Relaxed structures: Hf4InAlC2

In Hf4InAlC2, one In atom in 4 was replaced by Zn or Cd. All runs used one cell of 32 atoms, in which the atoms and the lattice relaxed.

Hf4InAlC2 (P-6m2), relaxed in PBE (VASP):
{"group": "P-6m2", "cell": {"a": 3.298, "c": 14.642}, "sites": [["Al", "1c", "1/3", "2/3", 0], ["C", "2i", "2/3", "1/3", 0.2453], ["Hf", "2g", 0, 0, 0.1599], ["Hf", "2h", "1/3", "2/3", 0.3282], ["In", "1b", 0, 0, 0.5]]}

Zn substituting for In in Hf4InAlC2 (P-6m2), 1 in 4, relaxed in PBE (VASP):
{"group": "P-6m2", "cell": {"a": 6.58, "c": 14.607}, "sites": [["Al", "1a", 0, 0, 0], ["Al", "3j", 0.5011, 0.0022, 0], ["C", "2i", "2/3", "1/3", 0.2476], ["C", "6n", 0.1668, 0.3336, 0.246], ["Hf", "2g", 0, 0, 0.3287], ["Hf", "2h", "1/3", "2/3", 0.1599], ["Hf", "6n", 0.0036, 0.5018, 0.3302], ["Hf", "6n", 0.3342, 0.1671, 0.1608], ["In", "3k", 0.3313, 0.1657, 0.5], ["Zn", "1d", "1/3", "2/3", 0.5]]}

Cd substituting for In in Hf4InAlC2 (P-6m2), 1 in 4, relaxed in PBE (VASP):
{"group": "P-6m2", "cell": {"a": 6.588, "c": 14.69}, "sites": [["Al", "1a", 0, 0, 0], ["Al", "3j", 0.5004, 0.0007, 0], ["C", "2i", "2/3", "1/3", 0.2454], ["C", "6n", 0.1666, 0.3332, 0.2447], ["Cd", "1d", "1/3", "2/3", 0.5], ["Hf", "2g", 0, 0, 0.3275], ["Hf", "2h", "1/3", "2/3", 0.1593], ["Hf", "6n", 0.0015, 0.5007, 0.3275], ["Hf", "6n", 0.3334, 0.1667, 0.1597], ["In", "3k", 0.3319, 0.166, 0.5]]}
